Trigonal In5GaN4As2 from first principles

The starting structure is that of InN (P6_3mc), with 1/6 of the In replaced by Ga and 1/3 of the N replaced by As in one ordered arrangement.

Method
Structure relaxed by PBEsol in the program VASP. Also run on that structure: the hybrid PBE0 (VASP). Relaxed separately: the machine-learned potential SevenNet-0.

Computing times, on virtual CPUs of a shared server
Method | k-points | One run
PBEsol (VASP) | 5×5×5 | 6.3 min on 1 CPU
r2SCAN (VASP) | 5×5×5 | 2.4 min on 4 CPUs
PBE0 (VASP) | 3×3×3 | 6.5 min on 12 CPUs
SevenNet-0 | n/a | under 1 s on 1 CPU
One run is the wall time to compute the 12-atom cell from scratch, at fixed geometry with those k-points, plus any analysis of its bands, orbitals and charges, which differs between methods.

Structure
The crystal is trigonal (P31m). Its primitive cell in POSCAR format:
In5GaN4As2
1.0
6.4846 0 0
-3.2423 5.6158 0
0 0 6.0141
N Ga As In
4 1 2 5
Direct
0 0.7043 0.1096
0.7043 0 0.1096
0.2957 0.2957 0.1096
0 0 0.6534
0 0 0.9828
0.6667 0.3333 0.6207
0.3333 0.6667 0.6207
0 0.7176 0.4709
0.6667 0.3333 0.0504
0.7176 0 0.4709
0.3333 0.6667 0.0504
0.2824 0.2824 0.4709

Ga has 4 N at 1.98 to 2.06 Å.

Properties
Band gap (eV): PBEsol gives 0.00, PBE0 gives 0.57
Formation energy (eV/atom): PBEsol gives 0.067, SevenNet-0 gives 0.122
Volume per atom (Å³): PBEsol gives 18.25, SevenNet-0 gives 19.01
Bulk modulus (GPa): SevenNet-0 gives 80
Highest TO phonon at Γ (cm⁻¹): PBEsol gives 575, SevenNet-0 gives 439

It has no band gap in PBEsol. Local-orbital BLYP in the program SIESTA disagrees on the volume per atom, giving 20.51 Å³.

Stability
At 0 K, PBEsol finds no imaginary vibration at the zone centre. In PBEsol it is unstable against its elements.